Hexagonal Zr4SiC2Sb from first principles

Zr4SiC2Sb was derived from Zr4SnC2Sb (P-6m2) by replacing Sn by Si.

PBEsol: plane-wave DFT, gave the structure
MACE-MPA-0: machine-learned potential, relaxed for itself
r2SCAN: meta-GGA DFT, relaxed for itself

Computing times, on virtual CPUs of a shared AMD EPYC server
Method | k-points | One run
PBEsol | 12×12×3 | 40 s on 1 CPU
r2SCAN | 12×12×3 | 65 s on 1 CPU
HSE06 | 10×10×3 | 1.7 min on 4 CPUs
MACE-MPA-0 | n/a | under 1 s on 1 CPU
One run is the wall time to compute the 8-atom cell from scratch, at fixed geometry with those k-points, plus any analysis of its bands, orbitals and charges, which differs between methods.

The formation energy's elemental references include diamond-cubic C. The density of states is a broadened average over interpolated bands, and can be 20% or more from the value at the Fermi level itself.

Hexagonal, P-6m2 (No. 187), with a = 3.336 Å, c = 13.776 Å
C 2h (1/3, 2/3, 0.2422)
Zr 2i (2/3, 1/3, 0.3330), 2g (0, 0, 0.1500)
Si 1e (2/3, 1/3, 0)
Sb 1b (0, 0, 1/2)

At 0 K, PBEsol finds an imaginary vibration in a supercell of 256 atoms, which may only come from too few k-points.

Property | PBEsol | MACE-MPA-0 | r2SCAN
Formation energy (eV/atom) | −0.867 | −0.787 | −0.894
Volume per atom (Å³) | 16.60 | 17.04 | 17.09
Bulk modulus (GPa) | 154 | 152 | n/a
Density of states at E_F (states/eV per atom) | 0.44 | n/a | 0.45
Shear modulus (GPa) | 80 | 82 | n/a
Debye temperature from elasticity (K) | 449 | 454 | n/a
Highest phonon at Γ (cm⁻¹) | 557 | 465 | n/a

It has no band gap in PBEsol, and the states at the Fermi level are mainly Zr d. It has none in HSE06 either.